Relaxed structures: Ag2HgSnS2Se2

In Ag2HgSnS2Se2, a fraction x of the Se atoms was replaced by Te. Every composition used one cell of 8 atoms with 2 of these sites, and the atoms and the lattice relaxed.

Ag2HgSnS2Se2 (C2), relaxed in rev-vdW-DF2 (VASP):
{"group": "C2", "cell": {"a": 13.379, "b": 5.891, "c": 5.955, "beta": 115.93}, "sites": [["Ag", "4c", 0.2471, 0.9816, 0.286], ["Hg", "2a", 0, 0.5251, 0], ["S", "4c", 0.1187, 0.2436, 0.368], ["Se", "4c", 0.1348, 0.7615, 0.8618], ["Sn", "2b", 0, 0.0158, 0.5]]}

Ag2HgSnS2Se2 (C2), relaxed in r2SCAN+D3(BJ) (our DFT code):
{"group": "C2", "cell": {"a": 13.4, "b": 5.817, "c": 5.867, "beta": 115.58}, "sites": [["Ag", "4c", 0.2476, 0.9819, 0.289], ["Hg", "2a", 0, 0.5262, 0], ["S", "4c", 0.1161, 0.2424, 0.3655], ["Se", "4c", 0.1324, 0.7621, 0.8593], ["Sn", "2b", 0, 0.0152, 0.5]]}

Ag2HgSnS2TeSe (P1), relaxed in PBEsol (our DFT code):
8
Lattice="6.6893 -2.9574 0.0084 6.692 2.9639 -0.0487 -2.5755 -0.0529 5.3915" pbc="T T T"
Se 4.554 1.524 0.668
Ag 2.616 0.035 1.655
S 7.29 -1.508 1.961
Sn 5.377 -2.867 2.636
S 3.425 -1.563 3.357
Ag 8.28 -0.201 3.813
Te 6.301 1.512 4.683
Hg 4.09 -0.019 5.356

Ag2HgSnS2TeSe (P1), relaxed in rev-vdW-DF2 (VASP):
8
Lattice="6.7641 -2.9919 0.0163 6.7625 2.9887 -0.0488 -2.6002 -0.0582 5.4549" pbc="T T T"
Se 4.568 1.535 0.708
Ag 2.612 -0.016 1.716
S 7.354 -1.531 1.949
Sn 5.44 -2.885 2.672
S 3.472 -1.603 3.435
Ag 8.388 -0.282 3.851
Te 6.421 1.535 4.71
Hg 4.149 0.067 5.407

Ag2HgSnS2TeSe (P1), relaxed in r2SCAN+D3(BJ) (our DFT code):
8
Lattice="6.7743 -2.9444 0.0641 6.782 2.9631 -0.0062 -2.5697 -0.0671 5.3687" pbc="T T T"
Se 4.612 1.525 0.745
Ag 2.624 0.014 1.731
S 7.337 -1.507 1.961
Sn 5.461 -2.848 2.683
S 3.52 -1.584 3.424
Ag 8.45 -0.292 3.839
Te 6.45 1.521 4.681
Hg 4.202 0.075 5.36

Ag2HgSnS2TeSe (P1), relaxed in HSE06 (our DFT code):
8
Lattice="6.8438 -2.9785 0.0633 6.8517 2.9981 0.007 -2.5914 -0.0547 5.4156" pbc="T T T"
Hg 6.827 0.007 0.041
Se 4.731 1.566 0.739
Ag 2.708 0.056 1.656
S 7.415 -1.544 2.052
Sn 5.517 -2.901 2.706
S 3.596 -1.582 3.405
Ag 8.496 -0.153 3.917
Te 6.419 1.534 4.747

Ag2HgSnS2Te2 (C2), relaxed in rev-vdW-DF2 (VASP):
{"group": "C2", "cell": {"a": 13.655, "b": 6.094, "c": 6.14, "beta": 115.46}, "sites": [["Ag", "4c", 0.2481, 0.977, 0.313], ["Hg", "2a", 0, 0.5171, 0], ["S", "4c", 0.1171, 0.2441, 0.3617], ["Sn", "2b", 0, 0.0333, 0.5], ["Te", "4c", 0.1423, 0.7609, 0.8702]]}

Ag2HgSnS2Te2 (C2), relaxed in r2SCAN+D3(BJ) (our DFT code):
{"group": "C2", "cell": {"a": 13.698, "b": 6.032, "c": 6.038, "beta": 115.09}, "sites": [["Ag", "4c", 0.2481, 0.9792, 0.3158], ["Hg", "2a", 0, 0.5157, 0], ["S", "4c", 0.1146, 0.2434, 0.3613], ["Sn", "2b", 0, 0.0316, 0.5], ["Te", "4c", 0.1398, 0.7609, 0.8686]]}
